Relaxed structures: Zr2Mo6S15Cl

A second Cl atom was put on S sites at different distances from the first, in Cl-doped ZrMo3S8. All runs used one cell of 24 atoms, in which the atoms and the lattice relaxed.

Zr2Mo6S15Cl (P1), relaxed in r2SCAN+D3(BJ):
24
Lattice="-6.4918 0.0001 0 3.2459 0.0069 5.6778 -1.6231 12.273 -2.8242" pbc="T T T"
Mo -6.492 12.258 -1.872
Mo -3.246 12.251 -1.899
S -4.876 10.71 -1.012
S -1.616 10.71 -1.012
Mo -4.869 6.148 -0.94
Mo -1.623 6.148 -0.939
S -4.868 7.674 0.948
S -1.624 7.674 0.948
S -4.869 4.628 0.955
S -1.623 4.625 0.952
Zr -4.89 12.246 1.014
Zr -1.602 12.246 1.014
S -3.236 1.529 1.822
S -0.009 1.528 1.822
Mo -3.245 6.151 1.898
Mo -0.001 6.153 1.898
S 0 10.626 1.956
S -3.246 10.675 1.974
S -3.247 4.631 3.789
S 0.001 4.631 3.789
S -3.246 7.678 3.786
S 0 7.678 3.788
S 1.623 1.619 4.796
Cl -1.623 1.696 4.795

Zr2Mo6S15Cl (P1), relaxed in rVV10:
24
Lattice="-6.5835 0.0001 0 3.2917 0.0094 5.7526 -1.646 12.3428 -2.856" pbc="T T T"
Mo -6.584 12.33 -1.881
Mo -3.292 12.323 -1.919
S -4.942 10.756 -1.019
S -1.642 10.756 -1.019
Mo -4.938 6.181 -0.947
Mo -1.646 6.181 -0.946
S -4.938 4.639 0.974
S -1.646 4.635 0.971
S -4.937 7.73 0.966
S -1.647 7.731 0.965
Zr -4.966 12.318 1.02
Zr -1.617 12.318 1.021
S -3.28 1.557 1.846
S -0.012 1.557 1.846
Mo -3.291 6.185 1.929
Mo -0.001 6.187 1.929
S -3.292 10.741 2.002
S 0 10.677 1.983
S -3.293 4.643 3.845
S 0.001 4.644 3.845
S -3.292 7.735 3.841
S 0 7.735 3.843
S 1.646 1.644 4.854
Cl -1.646 1.718 4.852

ZrMo3S7Cl (P1), close pair, relaxed in r2SCAN+D3(BJ):
24
Lattice="-6.5033 0.0029 0.0005 3.2513 -0.0009 5.6509 -1.6309 12.3426 -2.8245" pbc="T T T"
Mo -6.564 12.321 -1.879
Mo -3.208 12.312 -1.913
S -4.883 10.784 -1.006
S -1.627 10.762 -1.038
Mo -4.879 6.191 -0.94
Mo -1.628 6.186 -0.941
S -4.882 4.666 0.945
S -1.627 4.662 0.943
S -4.878 7.717 0.943
S -1.628 7.714 0.941
Zr -4.906 12.287 0.954
Zr -1.604 12.287 1.008
S -0.017 1.513 1.806
Cl -3.246 1.618 1.832
Mo -3.253 6.19 1.885
Mo -0.003 6.189 1.885
S 0.01 10.672 1.948
S -3.267 10.726 1.963
S -3.255 4.664 3.768
S -0.003 4.662 3.766
S -3.254 7.716 3.768
S -0.001 7.715 3.769
S 1.621 1.596 4.759
Cl -1.623 1.671 4.76

ZrMo3S7Cl (P1), close pair, relaxed in rVV10:
24
Lattice="-6.5946 0.0037 0.0007 3.2967 -0.0011 5.7263 -1.6553 12.3984 -2.8617" pbc="T T T"
Mo -6.664 12.38 -1.903
Mo -3.25 12.371 -1.939
Mo -4.948 6.215 -0.951
Mo -1.651 6.211 -0.952
S -4.953 10.823 -1.02
S -1.652 10.793 -1.047
S -4.951 4.669 0.96
S -1.65 4.663 0.957
S -4.947 7.765 0.958
S -1.651 7.762 0.956
Zr -4.979 12.344 0.965
Zr -1.626 12.347 1.016
S -0.017 1.543 1.832
Cl -3.293 1.646 1.857
Mo -3.299 6.214 1.912
Mo -0.004 6.214 1.912
S 0.007 10.708 1.971
S -3.314 10.768 1.985
S -3.301 4.666 3.82
S -0.004 4.663 3.818
S -3.3 7.764 3.82
S -0.002 7.762 3.821
S 1.644 1.62 4.819
Cl -1.647 1.697 4.817

ZrMo3S7Cl (P1), middle pair, relaxed in r2SCAN+D3(BJ):
24
Lattice="-6.5083 -0.002 0.0027 3.2518 0.017 5.651 -1.6221 12.3333 -2.7915" pbc="T T T"
Mo -3.193 12.322 -1.884
Mo -6.565 12.325 -1.835
Cl -4.879 10.695 -0.965
S -1.626 10.786 -0.997
Mo -4.878 6.172 -0.922
Mo -1.624 6.171 -0.923
S -1.624 4.65 0.964
S -4.879 4.653 0.968
S -4.878 7.703 0.958
S -1.626 7.705 0.954
Zr -4.91 12.338 0.99
Zr -1.595 12.339 1.044
S -3.24 1.525 1.824
S -0.015 1.551 1.8
Mo -3.251 6.18 1.902
Mo 0 6.183 1.9
S 0 10.707 1.956
S -3.253 10.765 1.975
S -3.253 4.66 3.789
S 0.002 4.662 3.787
S -3.255 7.71 3.781
S 0.002 7.711 3.781
S 1.638 1.647 4.783
Cl -1.634 1.704 4.783

ZrMo3S7Cl (P1), middle pair, relaxed in rVV10:
24
Lattice="-6.5998 -0.0024 0.0032 3.2972 0.0193 5.7259 -1.644 12.3871 -2.824" pbc="T T T"
Mo -6.665 12.378 -1.853
Mo -3.233 12.376 -1.904
Cl -4.946 10.725 -0.972
S -1.648 10.812 -0.999
Mo -4.946 6.198 -0.931
Mo -1.646 6.197 -0.931
S -4.947 4.657 0.986
S -1.646 4.654 0.982
S -4.947 7.753 0.974
S -1.649 7.755 0.97
Zr -4.98 12.395 1.006
Zr -1.615 12.395 1.056
S -3.288 1.544 1.847
S -0.014 1.58 1.828
Mo -3.296 6.208 1.931
Mo 0.001 6.211 1.928
S 0.001 10.743 1.985
S -3.298 10.805 2.002
S -3.298 4.665 3.844
S 0.003 4.668 3.841
S -3.301 7.76 3.835
S 0.003 7.761 3.834
Cl -1.656 1.73 4.839
S 1.66 1.671 4.842

ZrMo3S7Cl (P1), far pair, relaxed in r2SCAN+D3(BJ):
24
Lattice="-6.5143 0.0015 0.0001 3.257 0.0036 5.6869 -1.6313 12.1664 -2.834" pbc="T T T"
Mo -6.52 12.147 -1.863
Mo -3.26 12.139 -1.913
Mo -4.885 6.099 -0.98
S -4.887 10.598 -1.016
S -1.636 10.597 -1.016
Mo -1.628 6.075 -0.945
S -1.629 7.611 0.94
Cl -4.883 7.704 0.946
S -4.886 4.622 0.951
S -1.629 4.56 0.97
Zr -4.923 12.131 1.001
Zr -1.6 12.133 1.001
S -3.24 1.522 1.832
S -0.02 1.523 1.831
Mo -3.228 6.103 1.914
Mo -0.029 6.103 1.913
S -0.007 10.51 1.955
S -3.26 10.577 1.977
S -3.241 4.567 3.78
S -0.016 4.567 3.779
S -3.261 7.613 3.792
S 0.005 7.612 3.793
S 1.627 1.613 4.803
Cl -1.63 1.67 4.811

ZrMo3S7Cl (P1), far pair, relaxed in rVV10:
24
Lattice="-6.6042 0.0022 0.0002 3.302 0.0031 5.7619 -1.6552 12.2427 -2.8719" pbc="T T T"
Mo -6.612 12.225 -1.886
Mo -3.307 12.217 -1.938
Mo -4.953 6.133 -0.991
Mo -1.651 6.109 -0.955
S -1.66 10.649 -1.03
S -4.957 10.652 -1.03
S -4.954 4.635 0.967
S -1.652 4.57 0.986
S -1.652 7.67 0.957
Cl -4.95 7.771 0.962
Zr -4.996 12.21 1.004
Zr -1.621 12.211 1.005
S -3.286 1.55 1.856
S -0.019 1.55 1.854
Mo -3.271 6.138 1.943
Mo -0.032 6.138 1.942
S -3.307 10.642 1.995
S -0.009 10.569 1.976
S -3.287 4.577 3.833
S -0.016 4.577 3.832
S -3.305 7.672 3.845
S 0.004 7.671 3.846
S 1.65 1.635 4.862
Cl -1.653 1.694 4.866
